Relaxed structures: Sn5S9Se

Biaxial strain was applied to a sheet of Sn5S9Se in its plane. Positive strain is tensile. Only the atoms relaxed in the strained cells.

A sheet of Sn5S9Se, relaxed in PBEsol (VASP):
15
Lattice="3.6632 0 0 -1.8316 15.8376 0 0 0 16.1116" pbc="T T F"
Se 0 14.783 6.436
S 0 2.167 6.649
S 1.832 11.552 6.633
S 1.832 5.301 6.693
S 0 8.426 6.69
Sn 0 0.02 8.07
Sn 1.832 3.184 8.137
Sn 0 12.647 8.076
Sn 0 6.337 8.171
Sn 1.832 9.489 8.151
S 1.832 13.732 9.53
S 1.832 1.04 9.56
S 0 4.216 9.625
S 1.832 7.394 9.641
S 0 10.576 9.599

A sheet of Sn5S9Se, +1% biaxial strain in its plane, relaxed in PBEsol (VASP):
15
Lattice="3.6999 0 0 -1.8499 15.996 0 0 0 16.1116" pbc="T T F"
Se 0 14.93 6.453
S 1.85 11.669 6.648
S 0 2.188 6.662
S 1.85 5.353 6.702
S 0 8.511 6.701
Sn 0 0.021 8.073
Sn 1.85 3.217 8.135
Sn 1.85 9.584 8.149
Sn 0 12.772 8.081
Sn 0 6.4 8.167
S 1.85 1.053 9.549
S 1.85 13.869 9.521
S 0 4.26 9.61
S 1.85 7.468 9.625
S 0 10.678 9.586

A sheet of Sn5S9Se, +2% biaxial strain in its plane, relaxed in PBEsol (VASP):
15
Lattice="3.7365 0 0 -1.8683 16.1544 0 0 0 16.1116" pbc="T T F"
Se 0 15.077 6.469
S 0 2.208 6.675
S 1.868 5.405 6.713
S 0 8.596 6.712
S 1.868 11.787 6.664
Sn 0 0.021 8.075
Sn 1.868 3.249 8.133
Sn 1.868 9.678 8.148
Sn 0 12.896 8.085
Sn 0 6.464 8.163
S 1.868 1.065 9.536
S 1.868 14.006 9.511
S 0 4.304 9.595
S 1.868 7.542 9.609
S 0 10.781 9.574

A sheet of Sn5S9Se, +3% biaxial strain in its plane, relaxed in PBEsol (VASP):
15
Lattice="3.7731 0 0 -1.8866 16.3128 0 0 0 16.1116" pbc="T T F"
Se 0 15.224 6.485
S 0 2.229 6.687
S 1.887 5.457 6.723
S 0 8.681 6.724
S 1.887 11.903 6.681
Sn 0 0.023 8.076
Sn 1.887 3.282 8.13
Sn 1.887 9.772 8.148
Sn 0 13.021 8.092
Sn 0 6.528 8.16
S 1.887 1.078 9.522
S 1.887 14.144 9.501
S 0 4.348 9.578
S 1.887 7.614 9.593
S 0 10.883 9.563
